Crystal record: NbVN2 (Imm2)

The starting structure is that of NbN (P-6m2), with 1/2 of the Nb replaced by V in one ordered arrangement.

The geometry is from PBEsol (Quantum ESPRESSO, 40 Ry cutoff) under symmetry constraints. Values from the machine-learned potential PET-OMat-S follow a separate relaxation.

Computing times, on virtual CPUs of a shared server
Method | k-points | One run
PBEsol (Quantum ESPRESSO) | 14×14×14 | 65 s on 6 CPUs
PET-OMat-S | n/a | under 1 s on 1 CPU
One run is the wall time to compute the 4-atom cell from scratch, at fixed geometry with those k-points, plus any analysis of its bands, orbitals and charges, which differs between methods.

The density of states is a broadened average over interpolated bands, and can be 20% or more from the value at the Fermi level itself. The Fermi velocity is from interpolated bands, which at times puts it 10 to 20% too low.

The crystal is orthorhombic (Imm2). Its primitive cell in JSON:
{"lattice_angstrom": [[-1.4224, 2.7445, 2.4512], [1.4224, -2.7445, 2.4512], [1.4224, 2.7445, -2.4512]], "species": ["N", "N", "V", "Nb"], "fractional": [[0.9131, 0.6679, 0.2452], [0.4227, 0.6679, 0.7548], [0.8305, 0.3305, 0.5], [0.3337, 0.3337, 0.0]]}

Property | PBEsol | PET-OMat-S
Formation energy (eV/atom) | −1.337 | −1.136
Volume per atom (Å³) | 9.57 | 9.94
Bulk modulus (GPa) | n/a | 320
Density of states at E_F (states/eV per atom) | 0.15 | n/a
Mean Fermi velocity (10⁵ m/s) | 2.7 | n/a

It has no band gap in PBEsol, and the states at the Fermi level are mainly V d and Nb d.

At 0 K, PET-OMat-S finds no imaginary vibration in a supercell of 32 atoms.